Ga6PAs5 (C222)

Ga6PAs5 was derived from Al6PAs5 (C222; itself made from AlAs by substitution) by replacing Al by Ga.

Structure relaxed by r2SCAN in our DFT code. Also run on that structure: the hybrid HSE06 (VASP).

Computing times, on virtual CPUs of a shared AMD EPYC server
Method | k-points | One run
r2SCAN (our DFT code) | 5×5×5 | 2.3 min on 1 CPU
r2SCAN+D3(BJ)-ATM (our DFT code) | 5×5×5 | 77 s on 1 CPU
HLE17 (VASP) | 5×5×5 | not given
B1WC (VASP) | 3×3×3 | not given
HSE06 (VASP) | 3×3×3 | not given
One run is the wall time to compute the 12-atom cell from scratch, at fixed geometry with those k-points, plus any analysis of its bands, orbitals and charges, which differs between methods.

The formation energy's elemental references include orthorhombic P. For the thermal conductivity, force constants were fitted to randomly displaced supercells, with k-meshes of their own, for the phonons' Boltzmann equation with three-phonon, four-phonon and isotope scattering. The crystal is perfect, ordered and at its 0 K volume, and conduction and scattering by electrons are left out. With r2SCAN or PBEsol, half of about 90 measured crystals came within a fifth and nine in ten within a factor of 2, not counting the softest and most anharmonic, for which no value is given. A random alloy can conduct several times less than an ordered one, and tens of times less if its masses differ widely. A learned potential lacks long-range dipole forces, and is typically 10 to 25% from DFT.

The crystal is orthorhombic (C222). Its primitive cell in POSCAR format:
Ga6PAs5
1.0
2.8151 -8.4435 0
2.8151 8.4435 0
0 0 5.6303
Ga P As
6 1 5
Direct
0.8265 0.6637 0.7442
0.1735 0.3363 0.7442
0.5 0 0.753
0.3363 0.1735 0.2558
0.6637 0.8265 0.2558
0 0.5 0.247
0.5 0.5 0.5
0 0 0
0.3348 0.6652 0
0.6652 0.3348 0
0.8337 0.1663 0.5
0.1663 0.8337 0.5

Method | Band gap (eV) | Formation energy (eV/atom) | Volume per atom (Å³) | Mean lattice thermal conductivity at 300 K (W/(m K))
r2SCAN | 1.17 | −0.468 | 22.30 | 33.0
HSE06 | 1.59 | n/a | n/a | n/a

In r2SCAN the gap is direct; the valence edge is mainly As p; the conduction edge is mainly Ga s and As s. Local-orbital LDA in the program CP2K disagrees on the band gap, giving 0.63 eV. PBEsol in our DFT code disagrees on the band gap, giving 0.63 eV.

The measured band gap is 1.66 eV (quoted by Mondal et al., 2023; on samples of about this composition whose sites are disordered), while HSE06 gives 1.59 eV.

At 0 K, r2SCAN finds no imaginary vibration at the zone centre.